Computed properties of Cu2SnGeO6 (Pmm2)

Cu2SnGeO6 was built from CuGeO3 (Pmma) by replacing 50% of the Ge by Sn in an ordered pattern.

We optimised the atoms and lattice with plane-wave r2SCAN+D3(BJ) in VASP, keeping the symmetry. We then ran PBEsol+SOC (VASP) on the result. For comparison we relaxed it with rev-vdW-DF2 (VASP).

Computing times, on virtual CPUs of a shared Intel Xeon server
Method | k-points | One run
r2SCAN+D3(BJ) (VASP) | 4×10×6 | not given
r2SCAN+D3(BJ) (GPAW) | 4×10×6 | 4.8 min on 8 CPUs
rev-vdW-DF2 (VASP) | 4×10×6 | not given
PBEsol+SOC (VASP) | 4×10×6 | not given
TM (VASP) | 4×10×6 | not given
r2SCAN+rVV10 (VASP) | 4×10×6 | not given
HSE06+D3(BJ) (VASP) | 2×6×4 | not given
One run is the wall time to compute the 10-atom cell from scratch, at fixed geometry with those k-points, plus any analysis of its bands, orbitals and charges, which differs between methods.

The density of states is a broadened average over interpolated bands, and can be 20% or more from the value at the Fermi level itself.

{"space_group": "Pmm2 (No. 25)", "abc_angstrom": [3.077, 7.778, 4.959], "angles": [90, 90, 90], "sites": [["O", "1a", 0, 0, 0.287], ["O", "1b", 0, 0.5, 0.642], ["O", "2h", 0.5, 0.1937, 0.7897], ["O", "2h", 0.5, 0.3184, 0.241], ["Cu", "2g", 0, 0.2548, 0.0114], ["Sn", "1c", 0.5, 0, 0.5302], ["Ge", "1d", 0.5, 0.5, 0.4567]]}

Method | Formation energy (eV/atom) | Volume per atom (Å³) | Density of states within 0.4 eV of E_F (states/eV per atom)
r2SCAN+D3(BJ) | −1.221 | 11.87 | 0.36
rev-vdW-DF2 | −1.191 | 12.29 | 0.39
PBEsol+SOC | n/a | n/a | 0.40

It has no band gap in r2SCAN+D3(BJ), and the states at the Fermi level are mainly Cu d and O p. PBEsol+DMFT in the program w2dynamics has no result, as its Monte Carlo chains kept copper's hole in too low an orbital.